Relaxed structures: Al3P2As

The amount of S in Al3P2As was varied, by putting it in place of one As atom in cells of 54 and 30 atoms. In each cell the atoms and the lattice relaxed.

S substituting for As in Al3P2As (Imm2), 11.1% S, relaxed in r2SCAN (VASP):
{"group": "Imm2", "cell": {"a": 11.703, "b": 11.71, "c": 16.615}, "sites": [["Al", "2a", 0, 0, 0.3295], ["Al", "2a", 0, 0, 0.6634], ["Al", "2a", 0, 0, 0.9957], ["Al", "4c", 0.1664, 0.5, 0.1628], ["Al", "4c", 0.1665, 0.5, 0.8302], ["Al", "4c", 0.1674, 0.5, 0.4957], ["Al", "4d", 0, 0.3279, 0.6694], ["Al", "4d", 0, 0.3293, 0.3346], ["Al", "4d", 0, 0.3294, 0.0019], ["Al", "8e", 0.1661, 0.1702, 0.8352], ["Al", "8e", 0.1661, 0.1716, 0.1684], ["Al", "8e", 0.1674, 0.1702, 0.5019], ["As", "2b", 0, 0.5, 0.2503], ["As", "2b", 0, 0.5, 0.9171], ["As", "4c", 0.1664, 0, 0.4169], ["As", "4c", 0.167, 0, 0.7502], ["As", "4c", 0.168, 0, 0.0843], ["P", "4d", 0, 0.1674, 0.2499], ["P", "4d", 0, 0.1677, 0.9167], ["P", "4d", 0, 0.1689, 0.5827], ["P", "8e", 0.1655, 0.3325, 0.4172], ["P", "8e", 0.1665, 0.3326, 0.0832], ["P", "8e", 0.1666, 0.3335, 0.7493], ["S", "2b", 0, 0.5, 0.5833]]}

S substituting for As in Al3P2As (Imm2), 11.1% S, relaxed in PBEsol (VASP):
{"group": "Imm2", "cell": {"a": 11.705, "b": 11.711, "c": 16.612}, "sites": [["Al", "2a", 0, 0, 0.3293], ["Al", "2a", 0, 0, 0.6632], ["Al", "2a", 0, 0, 0.9955], ["Al", "4c", 0.1664, 0.5, 0.1626], ["Al", "4c", 0.1666, 0.5, 0.8301], ["Al", "4c", 0.167, 0.5, 0.4958], ["Al", "4d", 0, 0.3281, 0.6692], ["Al", "4d", 0, 0.3291, 0.3347], ["Al", "4d", 0, 0.3292, 0.002], ["Al", "8e", 0.1661, 0.1718, 0.1685], ["Al", "8e", 0.1661, 0.1704, 0.8352], ["Al", "8e", 0.1674, 0.1704, 0.502], ["As", "2b", 0, 0.5, 0.2503], ["As", "2b", 0, 0.5, 0.9173], ["As", "4c", 0.1663, 0, 0.417], ["As", "4c", 0.167, 0, 0.7502], ["As", "4c", 0.1679, 0, 0.0844], ["P", "4d", 0, 0.1674, 0.2499], ["P", "4d", 0, 0.1678, 0.9166], ["P", "4d", 0, 0.1689, 0.5826], ["P", "8e", 0.1655, 0.3325, 0.4171], ["P", "8e", 0.1665, 0.3326, 0.0831], ["P", "8e", 0.1667, 0.3336, 0.7492], ["S", "2b", 0, 0.5, 0.5834]]}

S substituting for As in Al3P2As (Imm2), 20% S, relaxed in r2SCAN (VASP):
30
Lattice="5.847 5.8623 -2.7581 -5.847 5.8623 2.7581 7.7865 0 5.496" pbc="T T T"
Al 5.848 5.862 -2.707
Al 3.894 3.849 -0.036
Al 3.894 7.876 -0.036
As 7.755 5.862 1.345
P -0.017 1.949 1.386
P 3.897 1.978 1.379
As 0.028 5.862 1.364
S 3.894 5.862 1.369
As 11.668 5.862 1.36
P 3.897 9.747 1.379
P -0.017 9.775 1.386
Al 1.945 2.007 2.714
Al 5.857 1.984 2.703
Al 1.945 9.718 2.714
Al 5.857 9.74 2.703
Al -1.93 5.862 2.819
Al 1.958 5.862 2.822
Al 5.838 5.862 2.812
Al 9.711 5.862 2.807
P 1.975 3.901 4.119
P 5.823 3.895 4.096
P 9.729 3.916 4.146
P 1.975 7.823 4.119
P 5.823 7.829 4.096
P 9.729 7.809 4.146
Al 3.91 3.85 5.49
Al 7.762 3.858 5.468
Al 3.91 7.875 5.49
Al 7.762 7.866 5.468
As 3.904 5.862 6.871

S substituting for As in Al3P2As (Imm2), 20% S, relaxed in PBEsol (VASP):
30
Lattice="5.847 5.8627 -2.7579 -5.847 5.8627 2.7579 7.7857 0 5.494" pbc="T T T"
Al 5.849 5.863 -2.708
Al 3.894 3.853 -0.033
Al 3.894 7.872 -0.033
As 7.751 5.863 1.34
P -0.018 1.948 1.385
P 3.898 1.978 1.379
As 0.031 5.863 1.363
S 3.893 5.863 1.366
As 11.664 5.863 1.361
P 3.898 9.747 1.379
P -0.018 9.777 1.385
Al 1.944 2.011 2.711
Al 5.859 1.983 2.698
Al 1.944 9.715 2.711
Al 5.859 9.742 2.698
Al -1.927 5.863 2.821
Al 1.965 5.863 2.822
Al 5.831 5.863 2.809
Al 9.703 5.863 2.809
P 1.979 3.901 4.119
P 5.821 3.893 4.091
P 9.726 3.918 4.149
P 1.979 7.825 4.119
P 5.821 7.832 4.091
P 9.726 7.808 4.149
Al 3.913 3.844 5.49
Al 7.756 3.856 5.466
Al 3.913 7.881 5.49
Al 7.756 7.87 5.466
As 3.907 5.863 6.866
